Relaxed structures: Ir3RuO8

In Ir3RuO8, every Ru atom was replaced by Si, Sn or W. Each began in the structure of Ir3RuO8, and the atoms and the lattice relaxed within its symmetry.

Ir3SiO8 (Immm), relaxed in PBEsol:
{"group": "Immm", "cell": {"a": 6.067, "b": 6.246, "c": 6.268}, "sites": [["Ir", "2d", 0, 0.5, 0], ["Ir", "4e", 0.2476, 0, 0], ["O", "4g", 0, 0.1961, 0], ["O", "4h", 0, 0.2914, 0.5], ["O", "8m", 0.2309, 0, 0.315], ["Si", "2c", 0, 0, 0.5]]}

Ir3SiO8 (Immm), relaxed in r2SCAN+rVV10:
{"group": "Immm", "cell": {"a": 6.064, "b": 6.24, "c": 6.269}, "sites": [["Ir", "2d", 0, 0.5, 0], ["Ir", "4e", 0.2475, 0, 0], ["O", "4g", 0, 0.1964, 0], ["O", "4h", 0, 0.29, 0.5], ["O", "8m", 0.2295, 0, 0.3154], ["Si", "2c", 0, 0, 0.5]]}

Ir3SiO8 (Immm), relaxed in HSE06:
{"group": "Immm", "cell": {"a": 6.022, "b": 6.234, "c": 6.281}, "sites": [["Ir", "2d", 0, 0.5, 0], ["Ir", "4e", 0.2473, 0, 0], ["O", "4g", 0, 0.1978, 0], ["O", "4h", 0, 0.2917, 0.5], ["O", "8m", 0.2298, 0, 0.3154], ["Si", "2c", 0, 0, 0.5]]}

SnIr3O8 (Immm), relaxed in PBEsol:
{"group": "Immm", "cell": {"a": 6.367, "b": 6.418, "c": 6.431}, "sites": [["Ir", "2d", 0, 0.5, 0], ["Ir", "4e", 0.2496, 0.5, 0.5], ["O", "4g", 0, 0.1911, 0], ["O", "4h", 0, 0.3158, 0.5], ["O", "8m", 0.2426, 0.5, 0.1955], ["Sn", "2c", 0, 0, 0.5]]}

SnIr3O8 (Immm), relaxed in r2SCAN+rVV10:
{"group": "Immm", "cell": {"a": 6.361, "b": 6.409, "c": 6.435}, "sites": [["Ir", "2d", 0, 0.5, 0], ["Ir", "4e", 0.2498, 0.5, 0.5], ["O", "4g", 0, 0.1917, 0], ["O", "4h", 0, 0.3143, 0.5], ["O", "8m", 0.2444, 0.5, 0.1952], ["Sn", "2c", 0, 0, 0.5]]}

SnIr3O8 (Immm), relaxed in HSE06:
{"group": "Immm", "cell": {"a": 6.306, "b": 6.404, "c": 6.457}, "sites": [["Ir", "2d", 0, 0.5, 0], ["Ir", "4e", 0.2499, 0, 0], ["O", "4g", 0, 0.1935, 0], ["O", "4h", 0, 0.3145, 0.5], ["O", "8m", 0.2447, 0.5, 0.1957], ["Sn", "2c", 0, 0, 0.5]]}

Ir3WO8 (Immm), spin-polarized, relaxed in PBEsol:
{"group": "Immm", "cell": {"a": 6.275, "b": 6.377, "c": 6.446}, "sites": [["Ir", "2d", 0, 0.5, 0], ["Ir", "4e", 0.249, 0, 0], ["O", "4g", 0, 0.193, 0], ["O", "4h", 0, 0.3058, 0.5], ["O", "8m", 0.2419, 0, 0.3085], ["W", "2c", 0, 0, 0.5]]}

Ir3WO8 (Immm), spin-polarized, relaxed in r2SCAN+rVV10:
{"group": "Immm", "cell": {"a": 6.295, "b": 6.37, "c": 6.449}, "sites": [["Ir", "2d", 0, 0.5, 0], ["Ir", "4e", 0.2486, 0, 0], ["O", "4g", 0, 0.1932, 0], ["O", "4h", 0, 0.3047, 0.5], ["O", "8m", 0.2414, 0, 0.3092], ["W", "2c", 0, 0, 0.5]]}

Ir3WO8 (Immm), spin-polarized, relaxed in HSE06:
{"group": "Immm", "cell": {"a": 6.177, "b": 6.427, "c": 6.529}, "sites": [["Ir", "2d", 0, 0.5, 0], ["Ir", "4e", 0.2486, 0, 0], ["O", "4g", 0, 0.1969, 0], ["O", "4h", 0, 0.2989, 0.5], ["O", "8m", 0.2359, 0, 0.3081], ["W", "2c", 0, 0, 0.5]]}

Ir3SiO8 (Immm), held on the lattice of Ir3RuO8, relaxed in r2SCAN:
{"group": "Immm", "cell": {"a": 6.297, "b": 6.342, "c": 6.344}, "sites": [["Ir", "2c", 0, 0, 0.5], ["Ir", "4e", 0.2464, 0, 0], ["O", "4i", 0, 0, 0.1944], ["O", "4j", 0, 0.5, 0.2931], ["O", "8n", 0.2307, 0.3166, 0], ["Si", "2d", 0, 0.5, 0]]}

Ir3SiO8 (Immm), held on the lattice of Ir3RuO8, relaxed in PBEsol:
{"group": "Immm", "cell": {"a": 6.28, "b": 6.318, "c": 6.322}, "sites": [["Ir", "2c", 0, 0, 0.5], ["Ir", "4e", 0.2467, 0, 0], ["O", "4i", 0, 0, 0.194], ["O", "4j", 0, 0.5, 0.2944], ["O", "8n", 0.2325, 0.316, 0], ["Si", "2d", 0, 0.5, 0]]}

Ir3SiO8 (Immm), held on the lattice of Ir3RuO8, relaxed in r2SCAN+rVV10:
{"group": "Immm", "cell": {"a": 6.293, "b": 6.321, "c": 6.322}, "sites": [["Ir", "2c", 0, 0, 0.5], ["Ir", "4e", 0.2465, 0, 0], ["O", "4i", 0, 0, 0.1942], ["O", "4j", 0, 0.5, 0.2929], ["O", "8n", 0.2309, 0.3165, 0], ["Si", "2d", 0, 0.5, 0]]}

Ir3SiO8 (Immm), held on the lattice of Ir3RuO8, relaxed in HSE06:
{"group": "Immm", "cell": {"a": 6.245, "b": 6.303, "c": 6.329}, "sites": [["Ir", "2d", 0, 0.5, 0], ["Ir", "4e", 0.2464, 0, 0], ["O", "4g", 0, 0.1956, 0], ["O", "4h", 0, 0.2949, 0.5], ["O", "8m", 0.2311, 0, 0.3167], ["Si", "2c", 0, 0, 0.5]]}
